Computed properties of Rb2GeClI2Br (Immm)

Rb2GeClI2Br was built from Cs2GeClBr3 (Immm) by replacing Cs by Rb, then replacing 66.7% of the Br by I in an ordered pattern.

How was it computed?
The geometry is from r2SCAN (VASP, 500 eV cutoff) under symmetry constraints. Single-point runs followed with G0W0@r2SCAN (VASP). Values from PBEsol (GPAW) follow a separate relaxation.

Computing times, on virtual CPUs of a shared Intel Xeon server
Method | k-points | One run
r2SCAN (VASP) | 5×5×5 | not given
r2SCAN (GPAW) | 5×5×5 | 6.6 min on 4 CPUs
PBEsol (GPAW) | 5×5×5 | 2.4 min on 2 CPUs
HSE06 (VASP) | 3×3×3 | not given
G0W0@r2SCAN (VASP) | 4×4×4 | not given
evGW0@r2SCAN (VASP) | 2×2×2 | not given
One run is the wall time to compute the 7-atom cell from scratch, at fixed geometry with those k-points, plus any analysis of its bands, orbitals and charges, which differs between methods. Semilocal runs correct the energies, forces and stresses of HSE06 (VASP) for a coarse k-mesh, and a single run's time leaves them out.

A machine-learned potential finds that this structure, once disturbed, distorts and gains at least 7 meV per atom. The G0W0@r2SCAN gap is rough, as its basis and k-mesh aren't fully converged. Spin-orbit coupling is left out of the properties listed below, though the crystal holds I. The formation energy's elemental references include the Br2 molecule and the I2 molecule.

Where are the atoms?
The crystal is orthorhombic, Immm (No. 71), with a = 5.272 Å, b = 5.496 Å, c = 18.350 Å. Its sites are Cl 2b (1/2, 0, 0); Ge 2a (0, 0, 0); Br 2d (0, 1/2, 0); I 4i (0, 0, 0.1645); Rb 4i (0, 0, 0.3680).

What does the calculation predict?
Property | Method and value
Band gap (eV) | r2SCAN gives 1.44, G0W0@r2SCAN gives 2.30, PBEsol gives 1.10
Formation energy (eV/atom) | r2SCAN gives −1.442, PBEsol gives −1.349
Volume per atom (Å³) | r2SCAN gives 37.98, PBEsol gives 36.50
Bulk modulus (GPa) | r2SCAN gives 17, PBEsol gives 17

In r2SCAN the gap is direct; the valence edge is mainly Ge s and Br p; the conduction edge is mainly Ge p. The self-consistent evGW0@r2SCAN in the program VASP gives a band gap of 2.44 eV. VdW-DF2 in the program VASP disagrees on the volume per atom, giving 40.88 Å³.

What is known of its stability?
At 0 K, PBEsol finds it unstable, with imaginary vibration at the zone centre (down to 68i cm⁻¹).